Relaxed structures: NbW

Films of NbW with (010) faces were cut to different thicknesses. Each has the bulk's composition, and bare surfaces. Indices refer to the conventional cell of the ordered crystal (Cmmm). On the cubic axes of the simpler crystal in which Nb and W aren't told apart, (010) is of the type {110}. The in-plane lattice was held at the bulk's, and all atoms relaxed.

The (010) surface of NbW (Cmmm), 6.8 Å film, relaxed in PBEsol:
6
Lattice="4.541 0 0 0 3.2047 0 0 0 17.5158" pbc="T T F"
Nb 0 1.602 6.47
W 2.27 0 6.602
Nb 0 0 8.758
W 2.27 1.602 8.758
W 2.27 0 10.913
Nb 0 1.602 11.046

The (010) surface of NbW (Cmmm), 9.0 Å film, relaxed in PBEsol:
8
Lattice="4.541 0 0 0 3.2047 0 0 0 19.7737" pbc="T T F"
Nb 0 1.602 6.471
W 2.27 0 6.633
Nb 0 0 8.738
W 2.27 1.602 8.749
W 2.27 0 11.024
Nb 0 1.602 11.036
W 2.27 1.602 13.14
Nb 0 0 13.303

The (010) surface of NbW (Cmmm), 11.3 Å film, relaxed in PBEsol:
10
Lattice="4.541 0 0 0 3.2047 0 0 0 22.0317" pbc="T T F"
Nb 0 1.602 6.475
W 2.27 0 6.625
Nb 0 0 8.743
W 2.27 1.602 8.754
W 2.27 0 11.016
Nb 0 1.602 11.016
Nb 0 0 13.288
W 2.27 1.602 13.278
W 2.27 0 15.407
Nb 0 1.602 15.557

The (010) surface of NbW (Cmmm), 13.5 Å film, relaxed in PBEsol:
12
Lattice="4.541 0 0 0 3.2047 0 0 0 24.2896" pbc="T T F"
Nb 0 1.602 6.481
W 2.27 0 6.635
Nb 0 0 8.742
W 2.27 1.602 8.755
W 2.27 0 11.024
Nb 0 1.602 11.021
Nb 0 0 13.269
W 2.27 1.602 13.266
W 2.27 0 15.534
Nb 0 1.602 15.548
W 2.27 1.602 17.655
Nb 0 0 17.809
